Relaxed structures: ScLiSn

In ScLiSn, one Li atom in 8 was replaced by Zn, Cd or Pb. All runs used one cell of 24 atoms, in which the atoms and the lattice relaxed.

ScLiSn (F-43m), relaxed in SCAN (VASP):
{"group": "F-43m", "cell": {"a": 6.297}, "sites": [["Li", "4d", 0.25, 0.25, 0.75], ["Sc", "4b", 0, 0, 0.5], ["Sn", "4a", 0, 0, 0]]}

Zn substituting for Li in ScLiSn (F-43m), 1 in 8, relaxed in PBE (GPAW):
{"group": "F-43m", "cell": {"a": 12.661}, "sites": [["Li", "4c", 0.25, 0.25, 0.25], ["Li", "24f", 0, 0, 0.2501], ["Sc", "16e", 0.124, 0.124, 0.876], ["Sc", "16e", 0.1269, 0.1269, 0.3731], ["Sn", "16e", 0.1229, 0.1229, 0.6229], ["Sn", "16e", 0.1248, 0.1248, 0.1248], ["Zn", "4d", 0.25, 0.25, 0.75]]}

Cd substituting for Li in ScLiSn (F-43m), 1 in 8, relaxed in PBE (GPAW):
{"group": "F-43m", "cell": {"a": 12.75}, "sites": [["Cd", "4d", 0.25, 0.25, 0.75], ["Li", "4c", 0.25, 0.25, 0.25], ["Li", "24f", 0, 0, 0.2509], ["Sc", "16e", 0.1201, 0.1201, 0.8799], ["Sc", "16e", 0.1267, 0.1267, 0.3733], ["Sn", "16e", 0.1199, 0.1199, 0.6199], ["Sn", "16e", 0.1251, 0.1251, 0.1251]]}

Pb substituting for Li in ScLiSn (F-43m), 1 in 8, relaxed in PBE (GPAW):
{"group": "F-43m", "cell": {"a": 12.845}, "sites": [["Li", "4c", 0.25, 0.25, 0.25], ["Li", "24f", 0, 0, 0.2512], ["Pb", "4d", 0.25, 0.25, 0.75], ["Sc", "16e", 0.1172, 0.1172, 0.8829], ["Sc", "16e", 0.1289, 0.1289, 0.3711], ["Sn", "16e", 0.1129, 0.1129, 0.6129], ["Sn", "16e", 0.125, 0.125, 0.125]]}

Pb substituting for Li in ScLiSn (F-43m), 1 in 8, relaxed in SCAN (VASP):
{"group": "F-43m", "cell": {"a": 12.76}, "sites": [["Li", "4c", 0.25, 0.25, 0.25], ["Li", "24f", 0, 0, 0.2513], ["Pb", "4d", 0.25, 0.25, 0.75], ["Sc", "16e", 0.1174, 0.1174, 0.8826], ["Sc", "16e", 0.1289, 0.1289, 0.3711], ["Sn", "16e", 0.1134, 0.1134, 0.6134], ["Sn", "16e", 0.125, 0.125, 0.125]]}
